Relaxed structures: AlB2N2P

Hydrostatic pressure was applied to AlB2N2P. The atoms and the lattice relaxed at each pressure.

AlB2N2P (P3m1), unstable to distortion according to a learned potential, relaxed in HSE06 (VASP):
{"group": "P3m1", "cell": {"a": 2.963, "c": 14.795}, "sites": [["Al", "1a", 0, 0, 0.0181], ["Al", "1c", "2/3", "1/3", 0.1907], ["B", "1a", 0, 0, 0.3368], ["B", "1a", 0, 0, 0.6639], ["B", "1c", "2/3", "1/3", 0.4795], ["B", "1c", "2/3", "1/3", 0.8049], ["N", "1a", 0, 0, 0.2341], ["N", "1c", "2/3", "1/3", 0.0639], ["N", "1c", "2/3", "1/3", 0.3722], ["N", "1c", "2/3", "1/3", 0.6975], ["P", "1a", 0, 0, 0.5311], ["P", "1a", 0, 0, 0.8573]]}

AlB2N2P (P3m1), at 2 GPa, relaxed in HSE06 (VASP):
{"group": "P3m1", "cell": {"a": 2.954, "c": 14.758}, "sites": [["Al", "1a", 0, 0, 0.0179], ["Al", "1c", "2/3", "1/3", 0.1906], ["B", "1a", 0, 0, 0.3369], ["B", "1a", 0, 0, 0.664], ["B", "1c", "2/3", "1/3", 0.4795], ["B", "1c", "2/3", "1/3", 0.8049], ["N", "1a", 0, 0, 0.2341], ["N", "1c", "2/3", "1/3", 0.0638], ["N", "1c", "2/3", "1/3", 0.3722], ["N", "1c", "2/3", "1/3", 0.6974], ["P", "1a", 0, 0, 0.5313], ["P", "1a", 0, 0, 0.8575]]}

AlB2N2P (P3m1), at 2 GPa, relaxed in PBEsol (VASP):
{"group": "P3m1", "cell": {"a": 2.958, "c": 14.8}, "sites": [["Al", "1a", 0, 0, 0.0174], ["Al", "1c", "2/3", "1/3", 0.1904], ["B", "1a", 0, 0, 0.3373], ["B", "1a", 0, 0, 0.6639], ["B", "1c", "2/3", "1/3", 0.4795], ["B", "1c", "2/3", "1/3", 0.8045], ["N", "1a", 0, 0, 0.2346], ["N", "1c", "2/3", "1/3", 0.0638], ["N", "1c", "2/3", "1/3", 0.3724], ["N", "1c", "2/3", "1/3", 0.6972], ["P", "1a", 0, 0, 0.5316], ["P", "1a", 0, 0, 0.8573]]}

AlB2N2P (P3m1), at 2 GPa, relaxed in r2SCAN (VASP):
{"group": "P3m1", "cell": {"a": 2.965, "c": 14.785}, "sites": [["Al", "1a", 0, 0, 0.0181], ["Al", "1c", "2/3", "1/3", 0.1902], ["B", "1a", 0, 0, 0.3362], ["B", "1a", 0, 0, 0.6637], ["B", "1c", "2/3", "1/3", 0.4798], ["B", "1c", "2/3", "1/3", 0.8058], ["N", "1a", 0, 0, 0.2335], ["N", "1c", "2/3", "1/3", 0.0637], ["N", "1c", "2/3", "1/3", 0.372], ["N", "1c", "2/3", "1/3", 0.6978], ["P", "1a", 0, 0, 0.5312], ["P", "1a", 0, 0, 0.858]]}

AlB2N2P (P3m1), at 4 GPa, relaxed in HSE06 (VASP):
{"group": "P3m1", "cell": {"a": 2.944, "c": 14.722}, "sites": [["Al", "1a", 0, 0, 0.0178], ["Al", "1c", "2/3", "1/3", 0.1905], ["B", "1a", 0, 0, 0.337], ["B", "1a", 0, 0, 0.664], ["B", "1c", "2/3", "1/3", 0.4795], ["B", "1c", "2/3", "1/3", 0.8049], ["N", "1a", 0, 0, 0.2341], ["N", "1c", "2/3", "1/3", 0.0638], ["N", "1c", "2/3", "1/3", 0.3721], ["N", "1c", "2/3", "1/3", 0.6974], ["P", "1a", 0, 0, 0.5314], ["P", "1a", 0, 0, 0.8576]]}

AlB2N2P (P3m1), at 4 GPa, relaxed in PBEsol (VASP):
{"group": "P3m1", "cell": {"a": 2.948, "c": 14.763}, "sites": [["Al", "1a", 0, 0, 0.0172], ["Al", "1c", "2/3", "1/3", 0.1903], ["B", "1a", 0, 0, 0.3374], ["B", "1a", 0, 0, 0.664], ["B", "1c", "2/3", "1/3", 0.4795], ["B", "1c", "2/3", "1/3", 0.8045], ["N", "1a", 0, 0, 0.2346], ["N", "1c", "2/3", "1/3", 0.0637], ["N", "1c", "2/3", "1/3", 0.3724], ["N", "1c", "2/3", "1/3", 0.6972], ["P", "1a", 0, 0, 0.5317], ["P", "1a", 0, 0, 0.8575]]}

AlB2N2P (P3m1), at 4 GPa, relaxed in r2SCAN (VASP):
{"group": "P3m1", "cell": {"a": 2.956, "c": 14.747}, "sites": [["Al", "1a", 0, 0, 0.0179], ["Al", "1c", "2/3", "1/3", 0.1901], ["B", "1a", 0, 0, 0.3363], ["B", "1a", 0, 0, 0.6638], ["B", "1c", "2/3", "1/3", 0.4798], ["B", "1c", "2/3", "1/3", 0.8058], ["N", "1a", 0, 0, 0.2334], ["N", "1c", "2/3", "1/3", 0.0636], ["N", "1c", "2/3", "1/3", 0.3719], ["N", "1c", "2/3", "1/3", 0.6978], ["P", "1a", 0, 0, 0.5314], ["P", "1a", 0, 0, 0.8581]]}

AlB2N2P (P3m1), at 6 GPa, relaxed in HSE06 (VASP):
{"group": "P3m1", "cell": {"a": 2.935, "c": 14.688}, "sites": [["Al", "1a", 0, 0, 0.0177], ["Al", "1c", "2/3", "1/3", 0.1903], ["B", "1a", 0, 0, 0.3371], ["B", "1a", 0, 0, 0.6641], ["B", "1c", "2/3", "1/3", 0.4795], ["B", "1c", "2/3", "1/3", 0.8049], ["N", "1a", 0, 0, 0.2341], ["N", "1c", "2/3", "1/3", 0.0637], ["N", "1c", "2/3", "1/3", 0.3721], ["N", "1c", "2/3", "1/3", 0.6974], ["P", "1a", 0, 0, 0.5315], ["P", "1a", 0, 0, 0.8577]]}

AlB2N2P (P3m1), at 6 GPa, relaxed in PBEsol (VASP):
{"group": "P3m1", "cell": {"a": 2.938, "c": 14.729}, "sites": [["Al", "1a", 0, 0, 0.017], ["Al", "1c", "2/3", "1/3", 0.1901], ["B", "1a", 0, 0, 0.3375], ["B", "1a", 0, 0, 0.6641], ["B", "1c", "2/3", "1/3", 0.4794], ["B", "1c", "2/3", "1/3", 0.8045], ["N", "1a", 0, 0, 0.2346], ["N", "1c", "2/3", "1/3", 0.0637], ["N", "1c", "2/3", "1/3", 0.3724], ["N", "1c", "2/3", "1/3", 0.6972], ["P", "1a", 0, 0, 0.5319], ["P", "1a", 0, 0, 0.8576]]}

AlB2N2P (P3m1), at 6 GPa, relaxed in r2SCAN (VASP):
{"group": "P3m1", "cell": {"a": 2.947, "c": 14.712}, "sites": [["Al", "1a", 0, 0, 0.0178], ["Al", "1c", "2/3", "1/3", 0.19], ["B", "1a", 0, 0, 0.3364], ["B", "1a", 0, 0, 0.6639], ["B", "1c", "2/3", "1/3", 0.4798], ["B", "1c", "2/3", "1/3", 0.8058], ["N", "1a", 0, 0, 0.2334], ["N", "1c", "2/3", "1/3", 0.0636], ["N", "1c", "2/3", "1/3", 0.3719], ["N", "1c", "2/3", "1/3", 0.6977], ["P", "1a", 0, 0, 0.5315], ["P", "1a", 0, 0, 0.8582]]}
